Relaxed structures: Sc4Pt3Ga

Films of Sc4Pt3Ga with (11-20) faces were cut to different thicknesses. Each has the bulk's composition, and bare surfaces. Indices refer to the conventional cell of the ordered crystal (R-3m). On the cubic axes of the simpler crystal in which Ga and Pt aren't told apart, (11-20) is of the type {110}. The in-plane lattice was held at the bulk's, and all atoms relaxed.

Sc4Pt3Ga (R-3m), relaxed in PBEsol:
{"group": "R-3m", "cell": {"a": 4.628, "c": 22.765}, "sites": [["Ga", "3b", 0, 0, 0.5], ["Pt", "3a", 0, 0, 0], ["Pt", "6c", 0, 0, 0.2433], ["Sc", "6c", 0, 0, 0.1219], ["Sc", "6c", 0, 0, 0.3727]]}

The (11-20) surface of Sc4Pt3Ga (R-3m), 4.6 Å film, relaxed in r2SCAN:
16
Lattice="8.1137 0.0035 0 -2.6822 7.6167 0 0 0 15.3142" pbc="T T F"
Sc 4.084 2.921 6.408
Sc 1.348 4.699 6.408
Ga 4.057 0.002 6.497
Sc 6.828 0.97 6.476
Sc -1.397 6.65 6.476
Pt -1.341 3.808 6.714
Pt 1.461 1.948 6.856
Pt 3.971 5.672 6.856
Pt 5.312 1.864 8.458
Pt 0.12 5.757 8.458
Pt 0 0 8.6
Sc -0.056 2.842 8.838
Ga 2.716 3.81 8.817
Sc 5.487 4.778 8.838
Sc 2.689 0.891 8.906
Sc 2.743 6.73 8.906

The (11-20) surface of Sc4Pt3Ga (R-3m), 4.6 Å film, relaxed in PBEsol:
16
Lattice="8.0449 0 0 -2.6627 7.5614 0 0 0 15.3142" pbc="T T F"
Sc 4.051 2.903 6.399
Sc 1.331 4.658 6.399
Ga 4.022 0 6.541
Sc 6.775 0.964 6.469
Sc -1.393 6.598 6.469
Pt -1.331 3.781 6.73
Pt 1.446 1.935 6.87
Pt 3.936 5.626 6.87
Pt 5.267 1.846 8.444
Pt 0.115 5.716 8.444
Pt 0 0 8.584
Sc -0.061 2.817 8.845
Ga 2.691 3.781 8.773
Sc 5.443 4.744 8.845
Sc 2.662 0.878 8.915
Sc 2.72 6.684 8.915

The (11-20) surface of Sc4Pt3Ga (R-3m), 6.9 Å film, relaxed in r2SCAN:
24
Lattice="8.1137 0.0035 0 -2.6822 7.6167 0 0 0 17.6284" pbc="T T F"
Ga 4.057 0.002 6.272
Sc 6.818 1.011 6.487
Sc 4.105 2.92 6.453
Sc 1.326 4.7 6.453
Sc -1.387 6.609 6.487
Pt -1.341 3.808 6.696
Pt 1.438 1.883 6.751
Pt 3.994 5.737 6.751
Pt 0 0 8.814
Sc 2.671 0.878 8.814
Pt 5.21 1.882 8.814
Sc -0.025 2.842 8.814
Ga 2.716 3.81 8.814
Sc 5.456 4.778 8.814
Pt 0.221 5.738 8.814
Sc 2.761 6.742 8.814
Pt 1.438 1.883 10.877
Pt -1.341 3.808 10.933
Pt 3.994 5.737 10.877
Sc 6.818 1.011 11.141
Sc -1.387 6.609 11.141
Sc 4.105 2.92 11.175
Sc 1.326 4.7 11.175
Ga 4.057 0.002 11.356

The (11-20) surface of Sc4Pt3Ga (R-3m), 6.9 Å film, relaxed in PBEsol:
24
Lattice="8.0449 0 0 -2.6627 7.5614 0 0 0 17.6284" pbc="T T F"
Ga 4.022 0 6.317
Sc 6.765 1.003 6.494
Sc 4.072 2.901 6.462
Sc 1.31 4.66 6.462
Sc -1.383 6.558 6.494
Pt -1.331 3.781 6.712
Pt 1.425 1.868 6.765
Pt 3.957 5.694 6.765
Pt 0 0 8.814
Sc 2.653 0.869 8.814
Pt 5.18 1.874 8.814
Sc -0.027 2.818 8.814
Ga 2.691 3.781 8.814
Sc 5.409 4.743 8.814
Pt 0.202 5.687 8.814
Sc 2.729 6.692 8.814
Pt 1.425 1.868 10.863
Pt -1.331 3.781 10.917
Pt 3.957 5.694 10.863
Sc 6.765 1.003 11.135
Sc -1.383 6.558 11.135
Sc 4.072 2.901 11.166
Sc 1.31 4.66 11.166
Ga 4.022 0 11.311

The (11-20) surface of Sc4Pt3Ga (R-3m), 9.3 Å film, relaxed in r2SCAN:
32
Lattice="8.1137 0.0035 0 -2.6822 7.6167 0 0 0 19.9425" pbc="T T F"
Ga 4.057 0.002 6.317
Sc 4.139 2.918 6.397
Sc 1.292 4.702 6.397
Sc 6.821 1.011 6.458
Sc -1.39 6.609 6.458
Pt -1.341 3.808 6.716
Pt 1.447 1.906 6.777
Pt 3.985 5.714 6.777
Pt 5.244 1.882 8.68
Ga 2.716 3.81 8.67
Pt 0.187 5.738 8.68
Pt 0 0 8.759
Sc -0.03 2.836 8.836
Sc 5.461 4.784 8.836
Sc 2.669 0.906 8.857
Sc 2.763 6.714 8.857
Sc 6.803 0.976 11.106
Sc 4.104 2.906 11.086
Sc 1.327 4.714 11.086
Sc -1.371 6.644 11.106
Pt -1.341 3.808 11.183
Ga 4.057 0.002 11.272
Pt 1.529 1.93 11.262
Pt 3.903 5.69 11.262
Pt 0 0 13.226
Pt 5.326 1.906 13.166
Pt 0.106 5.714 13.166
Sc 2.633 0.894 13.545
Sc -0.049 2.801 13.484
Sc 5.48 4.819 13.484
Sc 2.798 6.726 13.545
Ga 2.716 3.81 13.626

The (11-20) surface of Sc4Pt3Ga (R-3m), 9.3 Å film, relaxed in PBEsol:
32
Lattice="8.0449 0 0 -2.6627 7.5614 0 0 0 19.9425" pbc="T T F"
Ga 4.022 0 6.439
Sc 4.099 2.905 6.388
Sc 1.284 4.656 6.388
Sc 6.777 1.002 6.46
Sc -1.394 6.559 6.46
Pt -1.331 3.781 6.725
Pt 1.434 1.895 6.805
Pt 3.949 5.667 6.805
Pt 5.209 1.858 8.622
Ga 2.691 3.781 8.65
Pt 0.173 5.703 8.622
Pt 0 0 8.745
Sc -0.039 2.819 8.85
Sc 5.422 4.743 8.85
Sc 2.64 0.902 8.889
Sc 2.742 6.66 8.889
Sc 6.753 0.962 11.093
Sc 4.073 2.879 11.054
Sc 1.309 4.682 11.054
Sc -1.371 6.599 11.093
Pt -1.331 3.781 11.198
Ga 4.022 0 11.293
Pt 1.504 1.922 11.32
Pt 3.878 5.639 11.32
Pt 5.28 1.886 13.138
Pt 0.102 5.675 13.138
Pt 0 0 13.218
Sc -0.063 2.779 13.482
Ga 2.691 3.781 13.503
Sc 5.445 4.783 13.482
Sc 2.615 0.875 13.554
Sc 2.767 6.686 13.554

The (11-20) surface of Sc4Pt3Ga (R-3m), 11.6 Å film, relaxed in r2SCAN:
40
Lattice="8.1137 0.0035 0 -2.6822 7.6167 0 0 0 22.2567" pbc="T T F"
Ga 4.057 0.002 6.293
Sc 4.125 2.919 6.382
Sc 1.306 4.701 6.382
Sc 6.832 1.008 6.47
Sc -1.401 6.612 6.47
Pt -1.341 3.808 6.718
Pt 1.426 1.917 6.764
Pt 4.005 5.703 6.764
Pt 5.215 1.883 8.702
Ga 2.716 3.81 8.674
Pt 0.216 5.737 8.702
Pt 0 0 8.828
Sc 2.661 0.9 8.807
Sc -0.027 2.854 8.831
Sc 5.458 4.766 8.831
Sc 2.771 6.721 8.807
Ga 4.057 0.002 11.128
Sc 6.78 1.012 11.128
Pt 1.459 1.808 11.128
Sc 4.088 2.9 11.128
Pt -1.341 3.808 11.128
Sc 1.344 4.72 11.128
Pt 3.973 5.813 11.128
Sc -1.349 6.608 11.128
Pt 0 0 13.429
Sc 2.661 0.9 13.45
Sc -0.027 2.854 13.426
Sc 5.458 4.766 13.426
Sc 2.771 6.721 13.45
Pt 5.215 1.883 13.555
Ga 2.716 3.81 13.583
Pt 0.216 5.737 13.555
Pt 1.426 1.917 15.492
Pt -1.341 3.808 15.538
Pt 4.005 5.703 15.492
Sc 6.832 1.008 15.787
Sc -1.401 6.612 15.787
Sc 4.125 2.919 15.874
Sc 1.306 4.701 15.874
Ga 4.057 0.002 15.963

The (11-20) surface of Sc4Pt3Ga (R-3m), 11.6 Å film, relaxed in PBEsol:
40
Lattice="8.0449 0 0 -2.6627 7.5614 0 0 0 22.2567" pbc="T T F"
Ga 4.022 0 6.385
Sc 4.088 2.903 6.401
Sc 1.295 4.658 6.401
Sc 6.782 0.999 6.496
Sc -1.4 6.562 6.496
Pt -1.331 3.781 6.743
Pt 1.414 1.901 6.797
Pt 3.968 5.66 6.797
Pt 5.185 1.866 8.694
Ga 2.691 3.781 8.689
Pt 0.198 5.695 8.694
Pt 0 0 8.845
Sc 2.639 0.895 8.831
Sc -0.031 2.835 8.85
Sc 5.413 4.727 8.85
Sc 2.743 6.666 8.831
Ga 4.022 0 11.128
Sc 6.719 1.003 11.128
Pt 1.424 1.801 11.128
Sc 4.053 2.876 11.128
Pt -1.331 3.781 11.128
Sc 1.33 4.686 11.128
Pt 3.958 5.76 11.128
Sc -1.337 6.558 11.128
Pt 0 0 13.412
Sc 2.639 0.895 13.426
Sc -0.031 2.835 13.407
Sc 5.413 4.727 13.407
Sc 2.743 6.666 13.426
Pt 5.185 1.866 13.563
Ga 2.691 3.781 13.568
Pt 0.198 5.695 13.563
Pt 1.414 1.901 15.46
Pt -1.331 3.781 15.514
Pt 3.968 5.66 15.46
Sc 6.782 0.999 15.761
Sc -1.4 6.562 15.761
Ga 4.022 0 15.872
Sc 4.088 2.903 15.855
Sc 1.295 4.658 15.855
